Crystal record: Au3TaS2Te2 (Cmm2)

The starting structure is that of Cu3NbS2Se2 (Cmm2), with Cu replaced by Au and Se replaced by Te and Nb replaced by Ta.

How was it computed?
r2SCAN: meta-GGA DFT (our DFT code), gave the structure
HSE06@PBE: hybrid DFT (GPAW), at the r2SCAN geometry
LDA: plane-wave DFT (VASP), relaxed for itself
MACE-MPA-0: machine-learned potential, relaxed for itself

Computing times, on virtual CPUs of a shared Intel Xeon (Granite Rapids) server
Method | k-points | One run
r2SCAN (our DFT code) | 4×4×4 | 2.1 min on 1 CPU
r2SCAN (VASP) | 4×4×4 | not given
LDA (VASP) | 4×4×4 | not given
SCAN (VASP) | 4×4×4 | not given
HSE06@PBE (GPAW) | 2×2×2 | not given
MACE-MPA-0 | n/a | under 1 s on 1 CPU
One run is the wall time to compute the 8-atom cell from scratch, at fixed geometry with those k-points, plus any analysis of its bands, orbitals and charges, which differs between methods.

Spin-orbit coupling is left out of the properties listed below, though the crystal holds Te. The formation energy's elemental references include the S8 molecule.

Where are the atoms?
The crystal is orthorhombic (Cmm2). Its primitive cell in extended XYZ format, in Å:
8
Lattice="4.1908 0 4.4584 4.1908 0 -4.4584 0 6.0729 0" pbc="T T T"
S 4.191 4.672 2.572
S 4.191 4.672 -2.572
Te 6.112 1.507 0
Te 2.27 1.507 0
Ta 0 6.027 0
Au 2.095 6.041 -2.229
Au 2.095 6.041 2.229
Au 0 2.933 0

What does the calculation predict?
Band gap (eV): r2SCAN gives 0.93, HSE06@PBE gives 1.41, LDA gives 0.61
Formation energy (eV/atom): r2SCAN gives −0.352, LDA gives −0.296, MACE-MPA-0 gives −0.296
Volume per atom (Å³): r2SCAN gives 28.37, LDA gives 26.42, MACE-MPA-0 gives 28.44
Bulk modulus (GPa): LDA gives 42, MACE-MPA-0 gives 20
Harmonic-mean electron mass (m_e): r2SCAN gives 0.264, LDA gives 0.247
Harmonic-mean hole mass (m_e): r2SCAN gives 0.36, LDA gives 0.29
Shear modulus (GPa): LDA gives 21, MACE-MPA-0 gives 10

In r2SCAN the gap is indirect; the valence edge is mainly Te p and Au d.

What is known of its stability?
At 0 K, LDA finds no imaginary vibration at the zone centre.